Relaxed structures: Y3PdZn2

In Y3PdZn2, every Zn atom was replaced by Li, Mg, Ag or Cd. Each began in the structure of Y3PdZn2, and the atoms and the lattice relaxed within its symmetry.

Y3PdLi2 (P4/mmm), relaxed in PBEsol (GPAW):
{"group": "P4/mmm", "cell": {"a": 3.582, "c": 10.915}, "sites": [["Li", "2h", 0.5, 0.5, 0.174], ["Pd", "1d", 0.5, 0.5, 0.5], ["Y", "1a", 0, 0, 0], ["Y", "2g", 0, 0, 0.3515]]}

Y3PdMg2 (P4/mmm), relaxed in PBEsol (GPAW):
{"group": "P4/mmm", "cell": {"a": 3.62, "c": 11.115}, "sites": [["Mg", "2h", 0.5, 0.5, 0.1735], ["Pd", "1d", 0.5, 0.5, 0.5], ["Y", "1a", 0, 0, 0], ["Y", "2g", 0, 0, 0.3543]]}

Y3PdAg2 (P4/mmm), relaxed in PBEsol (GPAW):
{"group": "P4/mmm", "cell": {"a": 3.524, "c": 10.715}, "sites": [["Ag", "2h", 0.5, 0.5, 0.1695], ["Pd", "1d", 0.5, 0.5, 0.5], ["Y", "1a", 0, 0, 0], ["Y", "2g", 0, 0, 0.3423]]}

Y3PdCd2 (P4/mmm), relaxed in PBEsol (GPAW):
{"group": "P4/mmm", "cell": {"a": 3.585, "c": 10.946}, "sites": [["Cd", "2h", 0.5, 0.5, 0.1711], ["Pd", "1d", 0.5, 0.5, 0.5], ["Y", "1a", 0, 0, 0], ["Y", "2g", 0, 0, 0.3493]]}

Y3PdAg2 (P4/mmm), held on the lattice of Y3PdZn2, relaxed in r2SCAN (VASP):
{"group": "P4/mmm", "cell": {"a": 3.547, "c": 10.581}, "sites": [["Ag", "2h", 0.5, 0.5, 0.1698], ["Pd", "1d", 0.5, 0.5, 0.5], ["Y", "1a", 0, 0, 0], ["Y", "2g", 0, 0, 0.3418]]}

Y3PdAg2 (P4/mmm), held on the lattice of Y3PdZn2, relaxed in PBEsol (GPAW):
{"group": "P4/mmm", "cell": {"a": 3.51, "c": 10.408}, "sites": [["Ag", "2h", 0.5, 0.5, 0.1699], ["Pd", "1d", 0.5, 0.5, 0.5], ["Y", "1a", 0, 0, 0], ["Y", "2g", 0, 0, 0.3418]]}
